Computed properties of ScPd2Sb (P63/mmc)

This crystal was built from YPd2Sb (Fm-3m) by replacing Y by Sc, then relaxing it anew from a structure of space group P63/mmc.

How was it computed?
Structure relaxed by r2SCAN in our DFT code. Relaxed separately: the hybrid HSE06 (our DFT code), PBEsol (VASP) and PBEsol+SOC (our DFT code).

Computing times, on virtual CPUs of a shared AMD EPYC server
Method | k-points | One run
r2SCAN (our DFT code) | 9×9×4 | 52 s on 1 CPU
r2SCAN (VASP) | 9×9×4 | not given
PBEsol (VASP) | 9×9×4 | not given
PBEsol+SOC (our DFT code) | 9×9×4 | 48 s on 2 CPUs
MN15-L (VASP) | 9×9×4 | not given
r2SCAN+SOC (our DFT code) | 9×9×4 | 57 s on 2 CPUs
HSE06 (our DFT code) | 9×9×4 | 42 s on 8 CPUs
One run is the wall time to compute the 8-atom cell from scratch, at fixed geometry with those k-points, plus any analysis of its bands, orbitals and charges, which differs between methods.

HSE06 tends to make a metal's bands too wide and its moments too large, so a GGA is often nearer to measurement. The density of states is a broadened average over interpolated bands, and can be 20% or more from the value at the Fermi level itself.

Where are the atoms?
The crystal is hexagonal (P63/mmc). Its primitive cell in extended XYZ format, in Å:
8
Lattice="4.4528 0 0 -2.2264 3.8562 0 0 0 8.6742" pbc="T T T"
Sc 0 2.571 2.169
Sc 2.226 1.285 6.506
Pd 0 2.571 5.125
Pd 2.226 1.285 3.549
Pd 2.226 1.285 0.788
Pd 0 2.571 7.886
Sb 0 0 0
Sb 0 0 4.337

What is known of its stability?
At 0 K, the machine-learned potential PET-OMat-S finds no imaginary vibration in a supercell of 32 atoms. In r2SCAN another structure, of space group Immm, lies 35 meV/atom lower.

What does the calculation predict?
Formation energy (eV/atom): r2SCAN gives −0.840, HSE06 gives −0.999, PBEsol gives −0.826, PBEsol+SOC gives −0.819
Volume per atom (Å³): r2SCAN gives 18.62, HSE06 gives 18.52, PBEsol gives 18.19, PBEsol+SOC gives 18.17
Density of states within 0.4 eV of E_F (states/eV per atom): r2SCAN gives 0.54, HSE06 gives 0.45, PBEsol gives 0.56, PBEsol+SOC gives 0.55

It has no band gap in r2SCAN, and the states at the Fermi level are mainly Sc d and Pd d. It has none in HSE06 either.